Relaxed structures: MgYAuIn

In MgYAuIn, every In atom was replaced by Cd, Sn or Pb. Each began in the structure of MgYAuIn, and the atoms and the lattice relaxed within its symmetry.

MgYAuCd (F-43m), held on the lattice of MgYAuIn, relaxed in PBE (VASP):
{"group": "F-43m", "cell": {"a": 7.106}, "sites": [["Au", "4d", 0.25, 0.25, 0.75], ["Cd", "4c", 0.25, 0.25, 0.25], ["Mg", "4b", 0, 0, 0.5], ["Y", "4a", 0, 0, 0]]}
